Relaxed structures: Sb2Se2Te

In Sb2Se2Te, one Se atom in 14 (6-fold site) was replaced by Si or Cl. All runs used one cell of 35 atoms, in which the atoms and the lattice relaxed.

Si substituting for Se (6-fold site) in Sb2Se2Te (R3m), 1 in 14, relaxed in r2SCAN+D3(BJ):
{"group": "R3", "cell": {"a": 10.818, "c": 29.536}, "sites": [["Sb", "3a", 0, 0, 0.2232], ["Sb", "3a", 0, 0, 0.4222], ["Sb", "9b", 0.0445, 0.2267, 0.8786], ["Sb", "9b", 0.0479, 0.2399, 0.0925], ["Sb", "9b", 0.1386, 0.7141, 0.2198], ["Sb", "9b", 0.1498, 0.7123, 0.4317], ["Se", "3a", 0, 0, 0.6035], ["Se", "9b", 0.0492, 0.2422, 0.4895], ["Se", "9b", 0.0576, 0.2348, 0.2712], ["Se", "9b", 0.1395, 0.7153, 0.823], ["Se", "9b", 0.1463, 0.716, 0.6006], ["Si", "3a", 0, 0, 0.8231], ["Te", "3a", 0, 0, 0.033], ["Te", "9b", 0.0476, 0.2356, 0.7019], ["Te", "9b", 0.1428, 0.7164, 0.0333]]}

Si substituting for Se (6-fold site) in Sb2Se2Te (R3m), 1 in 14, relaxed in rVV10:
{"group": "R3", "cell": {"a": 11.115, "c": 29.156}, "sites": [["Sb", "3a", 0, 0, 0.2922], ["Sb", "3a", 0, 0, 0.4915], ["Sb", "9b", 0.0458, 0.8172, 0.952], ["Sb", "9b", 0.0492, 0.8085, 0.1605], ["Sb", "9b", 0.1423, 0.4272, 0.2901], ["Sb", "9b", 0.1521, 0.4398, 0.4989], ["Se", "3a", 0, 0, 0.1079], ["Se", "9b", 0.0476, 0.8118, 0.7763], ["Se", "9b", 0.0487, 0.8074, 0.5574], ["Se", "9b", 0.1407, 0.4267, 0.8908], ["Se", "9b", 0.1488, 0.4302, 0.1076], ["Si", "3a", 0, 0, 0.8915], ["Te", "3a", 0, 0, 0.6843], ["Te", "9b", 0.0488, 0.8095, 0.3507], ["Te", "9b", 0.1451, 0.4303, 0.6827]]}

Si substituting for Se (6-fold site) in Sb2Se2Te (R3m), 1 in 14, relaxed in r2SCAN+D3(BJ)-ATM:
{"group": "R3", "cell": {"a": 10.831, "c": 29.684}, "sites": [["Sb", "3a", 0, 0, 0.509], ["Sb", "3a", 0, 0, 0.7079], ["Sb", "9b", 0.0442, 0.2266, 0.1639], ["Sb", "9b", 0.0478, 0.2399, 0.3784], ["Sb", "9b", 0.1382, 0.714, 0.5055], ["Sb", "9b", 0.1498, 0.7124, 0.7177], ["Se", "3a", 0, 0, 0.8888], ["Se", "9b", 0.0494, 0.2426, 0.7751], ["Se", "9b", 0.0583, 0.2347, 0.5566], ["Se", "9b", 0.1395, 0.7154, 0.1086], ["Se", "9b", 0.1464, 0.7161, 0.8858], ["Si", "3a", 0, 0, 0.109], ["Te", "3a", 0, 0, 0.3193], ["Te", "9b", 0.0475, 0.2355, 0.9881], ["Te", "9b", 0.1425, 0.7162, 0.3195]]}

Cl substituting for Se (6-fold site) in Sb2Se2Te (R3m), 1 in 14, relaxed in r2SCAN+D3(BJ):
{"group": "R3", "cell": {"a": 10.999, "c": 29.287}, "sites": [["Cl", "3a", 0, 0, 0.1771], ["Sb", "3a", 0, 0, 0.5691], ["Sb", "3a", 0, 0, 0.7855], ["Sb", "9b", 0.0453, 0.8106, 0.4498], ["Sb", "9b", 0.0485, 0.8065, 0.2428], ["Sb", "9b", 0.1394, 0.4232, 0.7789], ["Sb", "9b", 0.1436, 0.4305, 0.5713], ["Se", "3a", 0, 0, 0.3994], ["Se", "9b", 0.0457, 0.811, 0.8437], ["Se", "9b", 0.049, 0.8092, 0.0646], ["Se", "9b", 0.1365, 0.4286, 0.3989], ["Se", "9b", 0.1457, 0.4306, 0.1764], ["Te", "3a", 0, 0, 0.9644], ["Te", "9b", 0.0466, 0.8092, 0.6315], ["Te", "9b", 0.1409, 0.4268, 0.9664]]}

Cl substituting for Se (6-fold site) in Sb2Se2Te (R3m), 1 in 14, relaxed in rVV10:
{"group": "R3", "cell": {"a": 11.251, "c": 29.075}, "sites": [["Cl", "3a", 0, 0, 0.7482], ["Sb", "3a", 0, 0, 0.143], ["Sb", "3a", 0, 0, 0.3549], ["Sb", "9b", 0.0449, 0.8099, 0.0194], ["Sb", "9b", 0.0488, 0.8068, 0.8154], ["Sb", "9b", 0.1392, 0.4229, 0.3491], ["Sb", "9b", 0.1432, 0.4303, 0.1451], ["Se", "3a", 0, 0, 0.9673], ["Se", "9b", 0.0467, 0.8107, 0.4149], ["Se", "9b", 0.0485, 0.8091, 0.6329], ["Se", "9b", 0.1376, 0.4288, 0.9671], ["Se", "9b", 0.1449, 0.4297, 0.7477], ["Te", "3a", 0, 0, 0.5394], ["Te", "9b", 0.0461, 0.809, 0.2061], ["Te", "9b", 0.1417, 0.4274, 0.5407]]}

Cl substituting for Se (6-fold site) in Sb2Se2Te (R3m), 1 in 14, relaxed in r2SCAN+D3(BJ)-ATM:
{"group": "R3", "cell": {"a": 11.01, "c": 29.444}, "sites": [["Cl", "3a", 0, 0, 0.1773], ["Sb", "3a", 0, 0, 0.5688], ["Sb", "3a", 0, 0, 0.7857], ["Sb", "9b", 0.0455, 0.8108, 0.4501], ["Sb", "9b", 0.0484, 0.8064, 0.2426], ["Sb", "9b", 0.1394, 0.4235, 0.7791], ["Sb", "9b", 0.1438, 0.4305, 0.571], ["Se", "3a", 0, 0, 0.4], ["Se", "9b", 0.0455, 0.8111, 0.8438], ["Se", "9b", 0.049, 0.8095, 0.0651], ["Se", "9b", 0.1362, 0.4284, 0.3994], ["Se", "9b", 0.1459, 0.431, 0.1764], ["Te", "3a", 0, 0, 0.9637], ["Te", "9b", 0.0467, 0.8091, 0.631], ["Te", "9b", 0.141, 0.4269, 0.9659]]}
